Relaxed structures: Ta6PtSn

One point defect at a time was put into Ta6PtSn: Pt-on-Sn antisite; Pt vacancy; Sn-on-Pt antisite. The perfect cell has 32 atoms. Its lattice was held, and the atoms relaxed.

Ta6PtSn (Pm-3), relaxed in PBEsol (Quantum ESPRESSO):
{"group": "Pm-3", "cell": {"a": 5.197}, "sites": [["Pt", "1a", 0, 0, 0], ["Sn", "1b", 0.5, 0.5, 0.5], ["Ta", "6g", 0, 0.2458, 0.5]]}

Ta6PtSn (Pm-3), relaxed in MS1 (VASP):
{"group": "Pm-3", "cell": {"a": 5.195}, "sites": [["Pt", "1a", 0, 0, 0], ["Sn", "1b", 0.5, 0.5, 0.5], ["Ta", "6g", 0, 0.2453, 0.5]]}

A neutral Pt-on-Sn antisite in Ta6PtSn (Pm-3), 32-atom cell, relaxed in r2SCAN (VASP):
{"group": "Im-3", "cell": {"a": 10.47}, "sites": [["Pt", "2a", 0, 0, 0], ["Pt", "8c", 0.25, 0.25, 0.25], ["Sn", "6b", 0, 0, 0.5], ["Ta", "24g", 0, 0.2483, 0.371], ["Ta", "24g", 0, 0.2491, 0.124]]}

A neutral Pt-on-Sn antisite in Ta6PtSn (Pm-3), 32-atom cell, relaxed in PBEsol (Quantum ESPRESSO):
{"group": "Im-3", "cell": {"a": 10.393}, "sites": [["Pt", "2a", 0, 0, 0], ["Pt", "8c", 0.25, 0.25, 0.25], ["Sn", "6b", 0, 0, 0.5], ["Ta", "24g", 0, 0.2483, 0.1246], ["Ta", "24g", 0, 0.2487, 0.3711]]}

A neutral Pt-on-Sn antisite in Ta6PtSn (Pm-3), 32-atom cell, relaxed in MS1 (VASP):
{"group": "Im-3", "cell": {"a": 10.389}, "sites": [["Pt", "2a", 0, 0, 0], ["Pt", "8c", 0.25, 0.25, 0.25], ["Sn", "6b", 0, 0, 0.5], ["Ta", "24g", 0, 0.2483, 0.1246], ["Ta", "24g", 0, 0.2485, 0.3709]]}

A neutral Pt vacancy in Ta6PtSn (Pm-3), 32-atom cell, relaxed in r2SCAN (VASP):
{"group": "Im-3", "cell": {"a": 10.47}, "sites": [["Pt", "6b", 0, 0, 0.5], ["Sn", "8c", 0.25, 0.25, 0.25], ["Ta", "24g", 0, 0.1249, 0.2434], ["Ta", "24g", 0, 0.3775, 0.2547]]}

A neutral Pt vacancy in Ta6PtSn (Pm-3), 32-atom cell, relaxed in PBEsol (Quantum ESPRESSO):
{"group": "Im-3", "cell": {"a": 10.393}, "sites": [["Pt", "6b", 0, 0, 0.5], ["Sn", "8c", 0.25, 0.25, 0.25], ["Ta", "24g", 0, 0.1244, 0.244], ["Ta", "24g", 0, 0.3772, 0.2545]]}

A neutral Pt vacancy in Ta6PtSn (Pm-3), 32-atom cell, relaxed in MS1 (VASP):
{"group": "Im-3", "cell": {"a": 10.389}, "sites": [["Pt", "6b", 0, 0, 0.5], ["Sn", "8c", 0.25, 0.25, 0.25], ["Ta", "24g", 0, 0.1244, 0.2443], ["Ta", "24g", 0, 0.3773, 0.2546]]}

A neutral Sn-on-Pt antisite in Ta6PtSn (Pm-3), 32-atom cell, relaxed in r2SCAN (VASP):
{"group": "Im-3", "cell": {"a": 10.47}, "sites": [["Pt", "6b", 0, 0, 0.5], ["Sn", "2a", 0, 0, 0], ["Sn", "8c", 0.25, 0.25, 0.25], ["Ta", "24g", 0, 0.126, 0.2511], ["Ta", "24g", 0, 0.3783, 0.2526]]}

A neutral Sn-on-Pt antisite in Ta6PtSn (Pm-3), 32-atom cell, relaxed in PBEsol (Quantum ESPRESSO):
{"group": "Im-3", "cell": {"a": 10.393}, "sites": [["Pt", "6b", 0, 0, 0.5], ["Sn", "2a", 0, 0, 0], ["Sn", "8c", 0.25, 0.25, 0.25], ["Ta", "24g", 0, 0.1254, 0.2521], ["Ta", "24g", 0, 0.378, 0.2525]]}

A neutral Sn-on-Pt antisite in Ta6PtSn (Pm-3), 32-atom cell, relaxed in MS1 (VASP):
{"group": "Im-3", "cell": {"a": 10.389}, "sites": [["Pt", "6b", 0, 0, 0.5], ["Sn", "2a", 0, 0, 0], ["Sn", "8c", 0.25, 0.25, 0.25], ["Ta", "24g", 0, 0.1253, 0.2523], ["Ta", "24g", 0, 0.3782, 0.2527]]}
